Crystal record: MgCdBeSnS4 (I-4)

MgCdBeSnS4 was built from MgCdHg2S4 (I-42m) by replacing 50% of the Hg by Zn in an ordered pattern, then replacing Hg by Sn, then replacing Zn by Be.

Method
Structure relaxed by HSE06 in the program VASP. Relaxed separately: r2SCAN (VASP) and the machine-learned potential PET-OMat-S.

Computing times, on virtual CPUs of a shared AMD EPYC server
Method | k-points | One run
HSE06 (VASP) | 3×3×3 | not given
r2SCAN (VASP) | 6×6×6 | not given
TASK (GPAW) | 6×6×6 | 4 min on 4 CPUs
LMBJ (VASP) | 6×6×6 | not given
CAM-B3LYP (VASP) | 3×3×3 | not given
PET-OMat-S | n/a | under 1 s on 1 CPU
One run is the wall time to compute the 8-atom cell from scratch, at fixed geometry with those k-points, plus any analysis of its bands, orbitals and charges, which differs between methods. Semilocal runs correct the energies, forces and stresses of HSE06 (VASP) and CAM-B3LYP (VASP) for a coarse k-mesh, and a single run's time leaves them out.

A machine-learned potential finds that this structure, once disturbed, distorts and gains at least 12 meV per atom. The formation energy's elemental references include the S8 molecule. The HSE06 k-mesh is coarse, which can put its gap about 0.05 eV off.

Structure
The crystal is tetragonal (I-4). Its primitive cell in POSCAR format:
MgCdBeSnS4
1.0
-2.9711 2.9711 5.1549
2.9711 -2.9711 5.1549
2.9711 2.9711 -5.1549
Mg S Cd Be Sn
1 4 1 1 1
Direct
0 0 0
0.9324 0.4173 0.0952
0.5827 0.6779 0.5151
0.3221 0.8372 0.9048
0.1628 0.0676 0.4849
0.5 0.5 0
0.25 0.75 0.5
0.75 0.25 0.5

Stability
At 0 K, PET-OMat-S finds it unstable against strain.

Properties
Property | Method and value
Band gap (eV) | HSE06 gives 1.05, r2SCAN gives 0.67
Formation energy (eV/atom) | HSE06 gives −0.821, r2SCAN gives −0.893, PET-OMat-S gives −0.777
Volume per atom (Å³) | HSE06 gives 22.75, r2SCAN gives 22.75, PET-OMat-S gives 23.21
Harmonic-mean electron mass (m_e) | HSE06 gives 0.476, r2SCAN gives 0.490

In HSE06 the gap is indirect; the conduction edge is mainly Sn p. CAM-B3LYP typically makes a semiconductor's gap 2.5 eV too wide. The hybrid CAM-B3LYP in the program VASP disagrees on the band gap, giving 3.66 eV. PBEsol in the program VASP disagrees on the band gap, giving 0.36 eV.